Relaxed structures: Ga4AlBAs6

Biaxial strain was applied to Ga4AlBAs6 in the (11-20) plane. Positive strain is tensile. Indices refer to the conventional cell of the ordered crystal (P3m1). The atoms and the rest of the lattice relaxed, so that the only stress is the imposed one.

Ga4AlBAs6 (P3m1), relaxed in HSE06 (VASP):
{"group": "P3m1", "cell": {"a": 3.915, "c": 19.276}, "sites": [["Al", "1c", "2/3", "1/3", 0.6611], ["As", "1a", 0, 0, 0.4445], ["As", "1a", 0, 0, 0.9604], ["As", "1b", "1/3", "2/3", 0.1323], ["As", "1b", "1/3", "2/3", 0.6163], ["As", "1c", "2/3", "1/3", 0.3045], ["As", "1c", "2/3", "1/3", 0.7882], ["B", "1a", 0, 0, 0.3375], ["Ga", "1a", 0, 0, 0.8335], ["Ga", "1b", "1/3", "2/3", 0.0052], ["Ga", "1b", "1/3", "2/3", 0.4894], ["Ga", "1c", "2/3", "1/3", 0.177]]}

Ga4AlBAs6 (P3m1), relaxed in PBEsol (GPAW):
{"group": "P3m1", "cell": {"a": 3.924, "c": 19.318}, "sites": [["Al", "1c", "2/3", "1/3", 0.6609], ["As", "1a", 0, 0, 0.4439], ["As", "1a", 0, 0, 0.9604], ["As", "1b", "1/3", "2/3", 0.1325], ["As", "1b", "1/3", "2/3", 0.6162], ["As", "1c", "2/3", "1/3", 0.3052], ["As", "1c", "2/3", "1/3", 0.7879], ["B", "1a", 0, 0, 0.3371], ["Ga", "1a", 0, 0, 0.8335], ["Ga", "1b", "1/3", "2/3", 0.0056], ["Ga", "1b", "1/3", "2/3", 0.4892], ["Ga", "1c", "2/3", "1/3", 0.1777]]}

Ga4AlBAs6 (P3m1), relaxed in vdW-DF2 (VASP):
{"group": "P3m1", "cell": {"a": 4.077, "c": 19.957}, "sites": [["Al", "1c", "2/3", "1/3", 0.6602], ["As", "1a", 0, 0, 0.4446], ["As", "1a", 0, 0, 0.9598], ["As", "1b", "1/3", "2/3", 0.1325], ["As", "1b", "1/3", "2/3", 0.6176], ["As", "1c", "2/3", "1/3", 0.3055], ["As", "1c", "2/3", "1/3", 0.7867], ["B", "1a", 0, 0, 0.3391], ["Ga", "1a", 0, 0, 0.8321], ["Ga", "1b", "1/3", "2/3", 0.0047], ["Ga", "1b", "1/3", "2/3", 0.4897], ["Ga", "1c", "2/3", "1/3", 0.1776]]}

Ga4AlBAs6 (P3m1), -2% biaxial strain in the (11-20) plane, relaxed in HSE06 (VASP):
{"group": "Cm", "cell": {"a": 6.645, "b": 3.959, "c": 18.89, "beta": 90.0}, "sites": [["Al", "2a", 0.3342, 0, 0.6609], ["As", "2a", 0.1655, 0.5, 0.9607], ["As", "2a", 0.166, 0.5, 0.445], ["As", "2a", 0.3313, 0, 0.7886], ["As", "2a", 0.3333, 0, 0.3045], ["As", "2a", 0.4971, 0.5, 0.6169], ["As", "2a", 0.4991, 0.5, 0.1325], ["B", "2a", 0.1643, 0.5, 0.3369], ["Ga", "2a", 0.0024, 0, 0.0049], ["Ga", "2a", 0.0027, 0, 0.4893], ["Ga", "2a", 0.1682, 0.5, 0.8332], ["Ga", "2a", 0.3359, 0, 0.1766]]}

Ga4AlBAs6 (P3m1), -2% biaxial strain in the (11-20) plane, relaxed in PBEsol (GPAW):
{"group": "Cm", "cell": {"a": 6.66, "b": 3.98, "c": 18.932, "beta": 90.0}, "sites": [["Al", "2a", 0.3348, 0, 0.6606], ["As", "2a", 0.1651, 0.5, 0.9608], ["As", "2a", 0.1662, 0.5, 0.4444], ["As", "2a", 0.3312, 0, 0.7883], ["As", "2a", 0.3331, 0, 0.3055], ["As", "2a", 0.4971, 0.5, 0.6168], ["As", "2a", 0.4981, 0.5, 0.1329], ["B", "2a", 0.1638, 0.5, 0.3363], ["Ga", "2a", 0.0026, 0, 0.0051], ["Ga", "2a", 0.0037, 0, 0.489], ["Ga", "2a", 0.1687, 0.5, 0.8331], ["Ga", "2a", 0.3356, 0, 0.1773]]}

Ga4AlBAs6 (P3m1), -2% biaxial strain in the (11-20) plane, relaxed in r2SCAN (VASP):
{"group": "Cm", "cell": {"a": 6.649, "b": 3.967, "c": 18.861, "beta": 90.0}, "sites": [["Al", "2a", 0.3344, 0, 0.6609], ["As", "2a", 0.1653, 0.5, 0.4452], ["As", "2a", 0.1656, 0.5, 0.9609], ["As", "2a", 0.3316, 0, 0.7889], ["As", "2a", 0.3334, 0, 0.3042], ["As", "2a", 0.4971, 0.5, 0.6171], ["As", "2a", 0.4994, 0.5, 0.1324], ["B", "2a", 0.1633, 0.5, 0.3367], ["Ga", "2a", 0.0022, 0, 0.4894], ["Ga", "2a", 0.0026, 0, 0.0047], ["Ga", "2a", 0.1686, 0.5, 0.8334], ["Ga", "2a", 0.3364, 0, 0.1761]]}

Ga4AlBAs6 (P3m1), -2% biaxial strain in the (11-20) plane, relaxed in vdW-DF2 (VASP):
{"group": "Cm", "cell": {"a": 6.92, "b": 4.124, "c": 19.559, "beta": 90.0}, "sites": [["Al", "2a", 0.3342, 0, 0.66], ["As", "2a", 0.1649, 0.5, 0.445], ["As", "2a", 0.1661, 0.5, 0.9602], ["As", "2a", 0.3323, 0, 0.7872], ["As", "2a", 0.3337, 0, 0.3054], ["As", "2a", 0.4977, 0.5, 0.618], ["As", "2a", 0.4997, 0.5, 0.1327], ["B", "2a", 0.1618, 0.5, 0.3383], ["Ga", "2a", 0.0014, 0, 0.4896], ["Ga", "2a", 0.0028, 0, 0.0045], ["Ga", "2a", 0.1688, 0.5, 0.832], ["Ga", "2a", 0.3365, 0, 0.177]]}

Ga4AlBAs6 (P3m1), -1% biaxial strain in the (11-20) plane, relaxed in HSE06 (VASP):
{"group": "Cm", "cell": {"a": 6.713, "b": 3.937, "c": 19.083, "beta": 90.0}, "sites": [["Al", "2a", 0.3336, 0, 0.661], ["As", "2a", 0.1662, 0.5, 0.9606], ["As", "2a", 0.1663, 0.5, 0.4447], ["As", "2a", 0.3324, 0, 0.7884], ["As", "2a", 0.3334, 0, 0.3045], ["As", "2a", 0.4985, 0.5, 0.6166], ["As", "2a", 0.4995, 0.5, 0.1324], ["B", "2a", 0.1654, 0.5, 0.3372], ["Ga", "2a", 0.0013, 0, 0.4893], ["Ga", "2a", 0.0013, 0, 0.0051], ["Ga", "2a", 0.1675, 0.5, 0.8334], ["Ga", "2a", 0.3345, 0, 0.1768]]}

Ga4AlBAs6 (P3m1), -1% biaxial strain in the (11-20) plane, relaxed in PBEsol (GPAW):
{"group": "Cm", "cell": {"a": 6.728, "b": 3.951, "c": 19.125, "beta": 90.0}, "sites": [["Al", "2a", 0.3341, 0, 0.6607], ["As", "2a", 0.166, 0.5, 0.9606], ["As", "2a", 0.166, 0.5, 0.4441], ["As", "2a", 0.3324, 0, 0.7881], ["As", "2a", 0.3335, 0, 0.3053], ["As", "2a", 0.4987, 0.5, 0.6165], ["As", "2a", 0.4992, 0.5, 0.1327], ["B", "2a", 0.1652, 0.5, 0.3367], ["Ga", "2a", 0.0013, 0, 0.4891], ["Ga", "2a", 0.0014, 0, 0.0054], ["Ga", "2a", 0.1677, 0.5, 0.8333], ["Ga", "2a", 0.3346, 0, 0.1775]]}

Ga4AlBAs6 (P3m1), -1% biaxial strain in the (11-20) plane, relaxed in r2SCAN (VASP):
{"group": "Cm", "cell": {"a": 6.717, "b": 3.941, "c": 19.054, "beta": 90.0}, "sites": [["Al", "2a", 0.3334, 0, 0.661], ["As", "2a", 0.1657, 0.5, 0.445], ["As", "2a", 0.1673, 0.5, 0.9607], ["As", "2a", 0.3321, 0, 0.7886], ["As", "2a", 0.3332, 0, 0.3042], ["As", "2a", 0.4982, 0.5, 0.6168], ["As", "2a", 0.4999, 0.5, 0.1322], ["B", "2a", 0.1645, 0.5, 0.3371], ["Ga", "2a", 0.0008, 0, 0.4895], ["Ga", "2a", 0.0025, 0, 0.0049], ["Ga", "2a", 0.1672, 0.5, 0.8335], ["Ga", "2a", 0.335, 0, 0.1765]]}

Ga4AlBAs6 (P3m1), -1% biaxial strain in the (11-20) plane, relaxed in vdW-DF2 (VASP):
{"group": "Cm", "cell": {"a": 6.99, "b": 4.1, "c": 19.758, "beta": 90.0}, "sites": [["Al", "2a", 0.3335, 0, 0.6601], ["As", "2a", 0.0002, 0, 0.1326], ["As", "2a", 0.1655, 0.5, 0.4448], ["As", "2a", 0.1663, 0.5, 0.9599], ["As", "2a", 0.333, 0, 0.7869], ["As", "2a", 0.3337, 0, 0.3055], ["As", "2a", 0.4986, 0.5, 0.6178], ["B", "2a", 0.164, 0.5, 0.3387], ["Ga", "2a", 0.0004, 0, 0.4896], ["Ga", "2a", 0.0014, 0, 0.0046], ["Ga", "2a", 0.1679, 0.5, 0.8321], ["Ga", "2a", 0.3354, 0, 0.1773]]}

Ga4AlBAs6 (P3m1), +1% biaxial strain in the (11-20) plane, relaxed in HSE06 (VASP):
{"group": "Cm", "cell": {"a": 6.848, "b": 3.892, "c": 19.469, "beta": 90.0}, "sites": [["Al", "2a", 0.1672, 0.5, 0.3388], ["As", "2a", 0.1659, 0.5, 0.212], ["As", "2a", 0.1669, 0.5, 0.6955], ["As", "2a", 0.3325, 0, 0.5557], ["As", "2a", 0.3329, 0, 0.0397], ["As", "2a", 0.4988, 0.5, 0.3839], ["As", "2a", 0.4999, 0.5, 0.8678], ["B", "2a", 0.3317, 0, 0.6622], ["Ga", "2a", 0.0007, 0, 0.5106], ["Ga", "2a", 0.0011, 0, 0.9946], ["Ga", "2a", 0.1681, 0.5, 0.8228], ["Ga", "2a", 0.3342, 0, 0.1664]]}

Ga4AlBAs6 (P3m1), +1% biaxial strain in the (11-20) plane, relaxed in PBEsol (GPAW):
{"group": "Cm", "cell": {"a": 6.864, "b": 3.899, "c": 19.511, "beta": 90.0}, "sites": [["Al", "2a", 0.1673, 0.5, 0.3391], ["As", "2a", 0.1658, 0.5, 0.2123], ["As", "2a", 0.1669, 0.5, 0.6948], ["As", "2a", 0.3324, 0, 0.5563], ["As", "2a", 0.3329, 0, 0.0398], ["As", "2a", 0.4988, 0.5, 0.3841], ["As", "2a", 0.4996, 0.5, 0.8676], ["B", "2a", 0.3316, 0, 0.6626], ["Ga", "2a", 0.0008, 0, 0.5108], ["Ga", "2a", 0.0014, 0, 0.9942], ["Ga", "2a", 0.1682, 0.5, 0.822], ["Ga", "2a", 0.3343, 0, 0.1663]]}

Ga4AlBAs6 (P3m1), +1% biaxial strain in the (11-20) plane, relaxed in r2SCAN (VASP):
{"group": "Cm", "cell": {"a": 6.853, "b": 3.896, "c": 19.439, "beta": 90.0}, "sites": [["Al", "2a", 0.1671, 0.5, 0.3389], ["As", "2a", 0.1653, 0.5, 0.2118], ["As", "2a", 0.1673, 0.5, 0.6959], ["As", "2a", 0.3329, 0, 0.5553], ["As", "2a", 0.3334, 0, 0.0397], ["As", "2a", 0.4988, 0.5, 0.3837], ["As", "2a", 0.4997, 0.5, 0.868], ["B", "2a", 0.3315, 0, 0.6622], ["Ga", "2a", 0.0011, 0, 0.5104], ["Ga", "2a", 0.0016, 0, 0.9949], ["Ga", "2a", 0.1678, 0.5, 0.823], ["Ga", "2a", 0.3335, 0, 0.1663]]}

Ga4AlBAs6 (P3m1), +1% biaxial strain in the (11-20) plane, relaxed in vdW-DF2 (VASP):
{"group": "Cm", "cell": {"a": 7.131, "b": 4.054, "c": 20.157, "beta": 90.0}, "sites": [["Al", "2a", 0.1665, 0.5, 0.3398], ["As", "2a", 0.0009, 0, 0.8675], ["As", "2a", 0.1663, 0.5, 0.2136], ["As", "2a", 0.1673, 0.5, 0.6944], ["As", "2a", 0.3315, 0, 0.5555], ["As", "2a", 0.3338, 0, 0.0404], ["As", "2a", 0.4985, 0.5, 0.3826], ["B", "2a", 0.3298, 0, 0.6605], ["Ga", "2a", 0.0021, 0, 0.9952], ["Ga", "2a", 0.1694, 0.5, 0.8222], ["Ga", "2a", 0.3344, 0, 0.168], ["Ga", "2a", 0.4995, 0.5, 0.5103]]}

Ga4AlBAs6 (P3m1), +2% biaxial strain in the (11-20) plane, relaxed in HSE06 (VASP):
{"group": "Cm", "cell": {"a": 6.916, "b": 3.876, "c": 19.661, "beta": 90.0}, "sites": [["Al", "2a", 0.1674, 0.5, 0.3388], ["As", "2a", 0.0003, 0, 0.8679], ["As", "2a", 0.1653, 0.5, 0.2121], ["As", "2a", 0.1673, 0.5, 0.6955], ["As", "2a", 0.3314, 0, 0.5558], ["As", "2a", 0.3329, 0, 0.0399], ["As", "2a", 0.4977, 0.5, 0.3841], ["B", "2a", 0.3297, 0, 0.6618], ["Ga", "2a", 0.0009, 0, 0.5106], ["Ga", "2a", 0.0025, 0, 0.9945], ["Ga", "2a", 0.1698, 0.5, 0.8226], ["Ga", "2a", 0.3348, 0, 0.1664]]}

Ga4AlBAs6 (P3m1), +2% biaxial strain in the (11-20) plane, relaxed in PBEsol (GPAW):
{"group": "Cm", "cell": {"a": 6.932, "b": 3.877, "c": 19.704, "beta": 90.0}, "sites": [["Al", "2a", 0.1676, 0.5, 0.339], ["As", "2a", 0.1652, 0.5, 0.2125], ["As", "2a", 0.1674, 0.5, 0.6948], ["As", "2a", 0.3314, 0, 0.5565], ["As", "2a", 0.3326, 0, 0.0399], ["As", "2a", 0.4976, 0.5, 0.3844], ["As", "2a", 0.4997, 0.5, 0.8677], ["B", "2a", 0.3295, 0, 0.6623], ["Ga", "2a", 0.0012, 0, 0.5108], ["Ga", "2a", 0.0028, 0, 0.994], ["Ga", "2a", 0.1699, 0.5, 0.8217], ["Ga", "2a", 0.3352, 0, 0.1663]]}

Ga4AlBAs6 (P3m1), +2% biaxial strain in the (11-20) plane, relaxed in r2SCAN (VASP):
{"group": "Cm", "cell": {"a": 6.92, "b": 3.876, "c": 19.631, "beta": 90.0}, "sites": [["Al", "2a", 0.1671, 0.5, 0.3388], ["As", "2a", 0.0009, 0, 0.8681], ["As", "2a", 0.1653, 0.5, 0.2119], ["As", "2a", 0.1679, 0.5, 0.6959], ["As", "2a", 0.331, 0, 0.5555], ["As", "2a", 0.3332, 0, 0.0398], ["As", "2a", 0.4973, 0.5, 0.3839], ["B", "2a", 0.3287, 0, 0.6618], ["Ga", "2a", 0.0004, 0, 0.5103], ["Ga", "2a", 0.0028, 0, 0.9947], ["Ga", "2a", 0.1704, 0.5, 0.823], ["Ga", "2a", 0.3349, 0, 0.1662]]}

Ga4AlBAs6 (P3m1), +2% biaxial strain in the (11-20) plane, relaxed in vdW-DF2 (VASP):
{"group": "Cm", "cell": {"a": 7.202, "b": 4.034, "c": 20.357, "beta": 90.0}, "sites": [["Al", "2a", 0.1663, 0.5, 0.3399], ["As", "2a", 0.0025, 0, 0.8676], ["As", "2a", 0.1662, 0.5, 0.2138], ["As", "2a", 0.1685, 0.5, 0.6943], ["As", "2a", 0.3294, 0, 0.5557], ["As", "2a", 0.3345, 0, 0.0406], ["As", "2a", 0.4971, 0.5, 0.3828], ["B", "2a", 0.3251, 0, 0.6601], ["Ga", "2a", 0.0042, 0, 0.9951], ["Ga", "2a", 0.1722, 0.5, 0.822], ["Ga", "2a", 0.3356, 0, 0.168], ["Ga", "2a", 0.4983, 0.5, 0.5103]]}

Ga4AlBAs6 (P3m1), +2% biaxial strain in the (11-20) plane, other dimensions held, relaxed in HSE06 (VASP):
{"group": "Cm", "cell": {"a": 6.916, "b": 3.915, "c": 19.661, "beta": 90.0}, "sites": [["Al", "2a", 0.1671, 0.5, 0.3389], ["As", "2a", 0.0001, 0, 0.8678], ["As", "2a", 0.1657, 0.5, 0.212], ["As", "2a", 0.1672, 0.5, 0.6955], ["As", "2a", 0.3322, 0, 0.5557], ["As", "2a", 0.3331, 0, 0.0398], ["As", "2a", 0.4985, 0.5, 0.3839], ["B", "2a", 0.3311, 0, 0.6617], ["Ga", "2a", 0.0007, 0, 0.5107], ["Ga", "2a", 0.0016, 0, 0.9947], ["Ga", "2a", 0.1686, 0.5, 0.8228], ["Ga", "2a", 0.3342, 0, 0.1665]]}

Ga4AlBAs6 (P3m1), +2% biaxial strain in the (11-20) plane, other dimensions held, relaxed in PBEsol (GPAW):
{"group": "Cm", "cell": {"a": 6.932, "b": 3.924, "c": 19.704, "beta": 90.0}, "sites": [["Al", "2a", 0.1673, 0.5, 0.3392], ["As", "2a", 0.1658, 0.5, 0.2123], ["As", "2a", 0.1672, 0.5, 0.6948], ["As", "2a", 0.332, 0, 0.5563], ["As", "2a", 0.333, 0, 0.0398], ["As", "2a", 0.4985, 0.5, 0.3842], ["As", "2a", 0.4999, 0.5, 0.8676], ["B", "2a", 0.3308, 0, 0.6622], ["Ga", "2a", 0.0006, 0, 0.5109], ["Ga", "2a", 0.0018, 0, 0.9943], ["Ga", "2a", 0.1687, 0.5, 0.822], ["Ga", "2a", 0.3345, 0, 0.1664]]}

Ga4AlBAs6 (P3m1), +2% biaxial strain in the (11-20) plane, other dimensions held, relaxed in r2SCAN (VASP):
{"group": "Cm", "cell": {"a": 6.92, "b": 3.917, "c": 19.631, "beta": 90.0}, "sites": [["Al", "2a", 0.1675, 0.5, 0.3389], ["As", "2a", 0.1667, 0.5, 0.2118], ["As", "2a", 0.1673, 0.5, 0.6958], ["As", "2a", 0.3319, 0, 0.5553], ["As", "2a", 0.333, 0, 0.0398], ["As", "2a", 0.4988, 0.5, 0.3837], ["As", "2a", 0.4997, 0.5, 0.868], ["B", "2a", 0.3301, 0, 0.6617], ["Ga", "2a", 0.0003, 0, 0.5104], ["Ga", "2a", 0.0014, 0, 0.9949], ["Ga", "2a", 0.1681, 0.5, 0.8231], ["Ga", "2a", 0.3353, 0, 0.1664]]}

Ga4AlBAs6 (P3m1), +2% biaxial strain in the (11-20) plane, other dimensions held, relaxed in vdW-DF2 (VASP):
{"group": "Cm", "cell": {"a": 7.202, "b": 4.077, "c": 20.357, "beta": 90.0}, "sites": [["Al", "2a", 0.1663, 0.5, 0.3399], ["As", "2a", 0.0019, 0, 0.8675], ["As", "2a", 0.1665, 0.5, 0.2137], ["As", "2a", 0.1678, 0.5, 0.6943], ["As", "2a", 0.3304, 0, 0.5556], ["As", "2a", 0.3342, 0, 0.0405], ["As", "2a", 0.498, 0.5, 0.3826], ["B", "2a", 0.3277, 0, 0.66], ["Ga", "2a", 0.0029, 0, 0.9952], ["Ga", "2a", 0.1707, 0.5, 0.8221], ["Ga", "2a", 0.3349, 0, 0.1681], ["Ga", "2a", 0.4986, 0.5, 0.5104]]}
